Relaxed structures: V4W5

In V4W5, every W atom was replaced by Mn, Nb, Ta or Re. Each began in the structure of V4W5, and the atoms and the lattice relaxed within its symmetry.

V4W5 (I4/mmm), relaxed in PBEsol (VASP):
{"group": "I4/mmm", "cell": {"a": 9.193, "c": 3.072}, "sites": [["V", "8h", 0.1666, 0.1666, 0.5], ["W", "2a", 0, 0, 0], ["W", "8i", 0, 0.3294, 0]]}

V4Mn5 (I4/mmm), relaxed in PBEsol (VASP):
{"group": "I4/mmm", "cell": {"a": 8.489, "c": 2.834}, "sites": [["Mn", "2a", 0, 0, 0], ["Mn", "8i", 0, 0.3342, 0], ["V", "8h", 0.1654, 0.1654, 0.5]]}

V4Nb5 (I4/mmm), relaxed in PBEsol (VASP):
{"group": "I4/mmm", "cell": {"a": 9.44, "c": 3.136}, "sites": [["Nb", "2a", 0, 0, 0], ["Nb", "8i", 0, 0.3245, 0], ["V", "8h", 0.1697, 0.1697, 0.5]]}

V4Ta5 (I4/mmm), relaxed in PBEsol (VASP):
{"group": "I4/mmm", "cell": {"a": 9.465, "c": 3.142}, "sites": [["Ta", "2a", 0, 0, 0], ["Ta", "8i", 0, 0.3235, 0], ["V", "8h", 0.1706, 0.1706, 0.5]]}

V4Re5 (I4/mmm), relaxed in PBEsol (VASP):
{"group": "I4/mmm", "cell": {"a": 9.066, "c": 3.009}, "sites": [["Re", "2a", 0, 0, 0], ["Re", "8i", 0, 0.3281, 0], ["V", "8h", 0.1671, 0.1671, 0.5]]}

V4Ta5 (I4/mmm), held on the lattice of V4W5, relaxed in r2SCAN (VASP):
{"group": "I4/mmm", "cell": {"a": 9.246, "c": 3.095}, "sites": [["Ta", "2a", 0, 0, 0], ["Ta", "8i", 0, 0.3232, 0], ["V", "8h", 0.1709, 0.1709, 0.5]]}

V4Ta5 (I4/mmm), held on the lattice of V4W5, relaxed in PBEsol (VASP):
{"group": "I4/mmm", "cell": {"a": 9.193, "c": 3.072}, "sites": [["Ta", "2a", 0, 0, 0], ["Ta", "8i", 0, 0.3236, 0], ["V", "8h", 0.1706, 0.1706, 0.5]]}
